KInSe (Cmcm)

KInSe was modelled from KAuSe (Cmcm) by replacing Au by In.

Structure relaxed by r2SCAN in our DFT code. Relaxed separately: PBEsol (our DFT code), the machine-learned potential PET-OMat-S and OFR2 (VASP).

Computing times, on virtual CPUs of a shared AMD EPYC server
Method | k-points | One run
r2SCAN (our DFT code) | 8×8×6 | 84 s on 1 CPU
r2SCAN (GPAW) | 8×8×6 | not given
PBEsol (our DFT code) | 8×8×6 | 60 s on 1 CPU
OFR2 (VASP) | 8×8×6 | not given
HSE06 (our DFT code) | 8×8×6 | 58 s on 8 CPUs
HSE12s (our DFT code) | 8×8×6 | 70 s on 8 CPUs
PET-OMat-S | n/a | under 1 s on 1 CPU
One run is the wall time to compute the 6-atom cell from scratch, at fixed geometry with those k-points, plus any analysis of its bands, orbitals and charges, which differs between methods.

An atom moved by 1.1 Å as the cell relaxed, so its bonds may not be those that it was built with. The cell's proportions changed by 37% as it relaxed. To within 0.02 Å, the relaxed crystal has the higher symmetry P63/mmc. A machine-learned potential finds that this structure, once disturbed, distorts and gains at least 153 meV per atom. In a test of crystals so near a higher symmetry, about one in twenty had stopped over 1 meV per atom short of its minimum. OFR2 is an orbital-free form of r2SCAN, made for metals, which takes the density's Laplacian in place of the kinetic energy density.

The crystal is orthorhombic (Cmcm). Its primitive cell in POSCAR format:
KInSe
1.0
2.7637 -4.778 0
2.7637 4.778 0
0 0 6.6122
K Se In
2 2 2
Direct
0.6665 0.3335 0.75
0.3335 0.6665 0.25
0.3329 0.6671 0.75
0.6671 0.3329 0.25
0 0 0.5
0 0 0

At 0 K, r2SCAN finds it unstable, with imaginary vibration at the zone centre (down to 39i cm⁻¹), though local-orbital PBEsol in the program SIESTA finds no imaginary vibration at the zone centre.

Property | r2SCAN | PBEsol | PET-OMat-S | OFR2
Formation energy (eV/atom) | −0.678 | −0.538 | −0.575 | −0.607
Volume per atom (Å³) | 29.11 | 27.83 | 30.26 | 27.95
Bulk modulus (GPa) | n/a | 29 | 24 | n/a
Shear modulus (GPa) | n/a | 7 | 6 | n/a
Highest TO phonon at Γ (cm⁻¹) | 163 | 166 | 153 | n/a

It has no band gap in r2SCAN. r2SCAN+SOC in our DFT code has no result, as its electronic state failed the program's own checks.